Relaxed structures: U2Pt2In

In U2Pt2In, every Pt atom was replaced by Ni, Cu or Ir. Each began in the structure of U2Pt2In, and the atoms and the lattice relaxed within its symmetry.

U2Pt2In (P4/mbm), spin-polarized, not the ground state, relaxed in LDA:
{"group": "P4/mbm", "cell": {"a": 7.64, "c": 3.534}, "sites": [["In", "2b", 0, 0, 0.5], ["Pt", "4h", 0.1337, 0.3663, 0.5], ["U", "4g", 0.1689, 0.6689, 0]]}

U2Ni2In (P4/mbm), spin-polarized, unstable to distortion according to a learned potential, relaxed in PBEsol:
{"group": "P4/mbm", "cell": {"a": 7.447, "c": 3.284}, "sites": [["In", "2b", 0, 0, 0.5], ["Ni", "4h", 0.13, 0.37, 0.5], ["U", "4g", 0.1675, 0.6675, 0]]}

U2Cu2In (P4/mbm), spin-polarized, not the ground state, unstable to distortion according to a learned potential, relaxed in LDA:
{"group": "P4/mbm", "cell": {"a": 8.182, "c": 2.792}, "sites": [["Cu", "4h", 0.107, 0.393, 0.5], ["In", "2b", 0, 0, 0.5], ["U", "4g", 0.1845, 0.6845, 0]]}

U2Ir2In (P4/mbm), spin-polarized, relaxed in PBEsol:
{"group": "P4/mbm", "cell": {"a": 7.598, "c": 3.458}, "sites": [["In", "2b", 0, 0, 0.5], ["Ir", "4h", 0.135, 0.365, 0.5], ["U", "4g", 0.1678, 0.6678, 0]]}

U2Ir2In (P4/mbm), spin-polarized, relaxed in r2SCAN (doubtful):
{"group": "P4/mbm", "cell": {"a": 7.662, "c": 3.607}, "sites": [["In", "2b", 0, 0, 0.5], ["Ir", "4h", 0.1396, 0.3604, 0.5], ["U", "4g", 0.1657, 0.6657, 0]]}
